Relaxed structures: MoVS4

Sheets with different numbers of (010) layers were taken from layered MoVS4, stacked as in the bulk. Indices refer to the conventional cell of the ordered crystal (Pmmn). On the hexagonal axes of the simpler crystal in which V and Mo aren't told apart, (010) is of the type {0001}. Each sheet stands free in vacuum, and its atoms and in-plane lattice relaxed.

MoVS4 (Pmmn), relaxed in PBE+D3(BJ) (VASP):
{"group": "Pmmn", "origin": 2, "cell": {"a": 3.141, "b": 11.724, "c": 5.454}, "sites": [["Mo", "2a", 0.25, 0.25, 0.9149], ["S", "4e", 0.25, 0.1221, 0.5751], ["S", "4e", 0.25, 0.6197, 0.911], ["V", "2b", 0.25, 0.75, 0.5829]]}

A sheet of MoVS4 (Pmmn), 1 layer, relaxed in PBE+D3(BJ) (VASP):
6
Lattice="5.4696 0 0 0 3.149 0 0 0 16.0576" pbc="T T F"
S 2.321 0 6.527
S 4.983 1.574 6.494
Mo 0.463 0 8.029
V 3.185 1.574 8.029
S 2.321 0 9.53
S 4.983 1.574 9.564

A sheet of MoVS4 (Pmmn), 2 layers, relaxed in PBE+D3(BJ) (VASP):
12
Lattice="5.4592 0 0 0 3.1437 0 0 0 21.9217" pbc="T T F"
S 2.311 0 6.505
S 4.967 1.572 6.475
Mo 0.456 0 8.014
V 3.174 1.572 8.016
S 2.311 0 9.509
S 4.967 1.572 9.541
S 0.492 0 12.38
S 3.148 1.572 12.413
V 2.285 0 13.906
Mo 5.003 1.572 13.907
S 0.492 0 15.447
S 3.148 1.572 15.416
